Relaxed structures: RuVO4

Biaxial strain was applied to RuVO4 in the (001) plane. Positive strain is tensile. The atoms and the rest of the lattice relaxed, so that the only stress is the imposed one.

RuVO4 (P21/c), -2% biaxial strain in the (001) plane, relaxed in PBEsol (VASP):
{"group": "P2_1/c", "cell": {"a": 4.689, "b": 4.673, "c": 4.869, "beta": 90.6}, "sites": [["O", "4e", 0.142, 0.1529, 0.6591], ["O", "4e", 0.3474, 0.6449, 0.648], ["Ru", "2d", 0.5, 0, 0.5], ["V", "2a", 0, 0, 0]]}

RuVO4 (P21/c), -1% biaxial strain in the (001) plane, relaxed in PBEsol (VASP):
{"group": "P2_1/c", "cell": {"a": 4.737, "b": 4.721, "c": 4.823, "beta": 90.53}, "sites": [["O", "4e", 0.1439, 0.1536, 0.6579], ["O", "4e", 0.3456, 0.6462, 0.6464], ["Ru", "2d", 0.5, 0, 0.5], ["V", "2a", 0, 0, 0]]}

RuVO4 (P21/c), +1% biaxial strain in the (001) plane, relaxed in PBEsol (VASP):
{"group": "P2_1/c", "cell": {"a": 4.833, "b": 4.816, "c": 4.735, "beta": 90.42}, "sites": [["O", "4e", 0.1473, 0.6545, 0.1558], ["O", "4e", 0.342, 0.1484, 0.1439], ["Ru", "2d", 0.5, 0, 0.5], ["V", "2a", 0, 0, 0]]}

RuVO4 (P21/c), +2% biaxial strain in the (001) plane, relaxed in PBEsol (VASP):
{"group": "P2_1/c", "cell": {"a": 4.88, "b": 4.864, "c": 4.694, "beta": 90.38}, "sites": [["O", "4e", 0.1489, 0.6547, 0.1551], ["O", "4e", 0.3402, 0.1493, 0.1429], ["Ru", "2d", 0.5, 0, 0.5], ["V", "2a", 0, 0, 0]]}

RuVO4 (P21/c), +2% biaxial strain in the (001) plane, other dimensions held, relaxed in PBEsol (VASP):
{"group": "P2_1/c", "cell": {"a": 4.881, "b": 4.864, "c": 4.778, "beta": 90.48}, "sites": [["O", "4e", 0.1484, 0.6551, 0.1569], ["O", "4e", 0.3411, 0.1495, 0.1452], ["Ru", "2d", 0.5, 0, 0.5], ["V", "2a", 0, 0, 0]]}
